Relaxed structures: Ge3C

One point defect at a time was put into Ge3C: Ge vacancy (site 2 of 6); Ge vacancy (site 4 of 6); Ge vacancy (site 6 of 6). The perfect cell has 32 atoms. Its lattice was held, and the atoms relaxed.

A neutral Ge vacancy (site 2 of 6) in Ge3C (P3m1), 32-atom cell, relaxed in PBEsol (GPAW):
{"group": "P3m1", "cell": {"a": 7.222, "c": 12.106}, "sites": [["C", "1a", 0, 0, 0.0735], ["C", "1b", "1/3", "2/3", 0.8557], ["C", "3d", 0.3294, 0.1647, 0.8572], ["C", "3d", 0.5002, 0.0003, 0.0704], ["Ge", "1a", 0, 0, 0.461], ["Ge", "1a", 0, 0, 0.9115], ["Ge", "1b", "1/3", "2/3", 0.6892], ["Ge", "1c", "2/3", "1/3", 0.1195], ["Ge", "1c", "2/3", "1/3", 0.3237], ["Ge", "3d", 0.0001, 0.5, 0.9044], ["Ge", "3d", 0.0122, 0.5061, 0.4076], ["Ge", "3d", 0.148, 0.296, 0.326], ["Ge", "3d", 0.1659, 0.3319, 0.1213], ["Ge", "3d", 0.2676, 0.1338, 0.6913], ["Ge", "3d", 0.509, 0.018, 0.6077]]}

A neutral Ge vacancy (site 4 of 6) in Ge3C (P3m1), 32-atom cell, relaxed in PBEsol (GPAW):
{"group": "P3m1", "cell": {"a": 7.222, "c": 12.106}, "sites": [["C", "1b", "1/3", "2/3", 0.0752], ["C", "1c", "2/3", "1/3", 0.8608], ["C", "3d", 0.1662, 0.3324, 0.8627], ["C", "3d", 0.3357, 0.1678, 0.0763], ["Ge", "1a", 0, 0, 0.1455], ["Ge", "1b", "1/3", "2/3", 0.4045], ["Ge", "1b", "1/3", "2/3", 0.6054], ["Ge", "1b", "1/3", "2/3", 0.9118], ["Ge", "1c", "2/3", "1/3", 0.6967], ["Ge", "3d", 0.1624, 0.3247, 0.6981], ["Ge", "3d", 0.2494, 0.1247, 0.3938], ["Ge", "3d", 0.3323, 0.1661, 0.9137], ["Ge", "3d", 0.3365, 0.1683, 0.5956], ["Ge", "3d", 0.5021, 0.0041, 0.1237], ["Ge", "3d", 0.51, 0.0199, 0.3283]]}
